Computed properties of Mo2TiZr2N5 (R3m)

This crystal was built from Cr2TiZr2N5 (R3m; itself made from ZrN by substitution) by replacing Cr by Mo.

The geometry is from r2SCAN (VASP, 520 eV cutoff) under symmetry constraints. Values from PBEsol (Quantum ESPRESSO) and the machine-learned potential MACE-MPA-0 follow a separate relaxation.

Computing times, on virtual CPUs of a shared Intel Xeon server
Method | k-points | One run
r2SCAN (VASP) | 12×12×12 | not given
PBEsol (Quantum ESPRESSO) | 12×12×12 | 9.6 min on 16 CPUs
SCAN+rVV10 (VASP) | 12×12×12 | not given
MACE-MPA-0 | n/a | under 1 s on 1 CPU
One run is the wall time to compute the 10-atom cell from scratch, at fixed geometry with those k-points, plus any analysis of its bands, orbitals and charges, which differs between methods.

A machine-learned potential finds that this structure, once disturbed, distorts and gains at least 18 meV per atom. The density of states is a broadened average over interpolated bands, and can be 20% or more from the value at the Fermi level itself.

The crystal is trigonal (R3m). Its primitive cell in POSCAR format:
Mo2TiZr2N5
1.0
1.5705 2.7202 0
-1.5705 2.7202 0
0 -1.8135 12.5863
N Ti Mo Zr
5 1 2 2
Direct
0.9966 0.9966 0.9899
0.6016 0.6016 0.8048
0.2018 0.2018 0.6054
0.8004 0.8004 0.4013
0.4003 0.4003 0.2008
0.298 0.298 0.894
0.9012 0.9012 0.7036
0.1004 0.1004 0.3011
0.5008 0.5008 0.5024
0.699 0.699 0.0969

At 0 K, MACE-MPA-0 finds it unstable, with imaginary vibration in a supercell of 40 atoms (down to 131i cm⁻¹).

Method | Formation energy (eV/atom) | Volume per atom (Å³) | Bulk modulus (GPa) | Density of states at E_F (states/eV per atom)
r2SCAN | −1.255 | 10.75 | n/a | 0.50
PBEsol | −1.287 | 10.46 | n/a | 0.50
MACE-MPA-0 | −1.085 | 11.04 | 226 | n/a

It has no band gap in r2SCAN.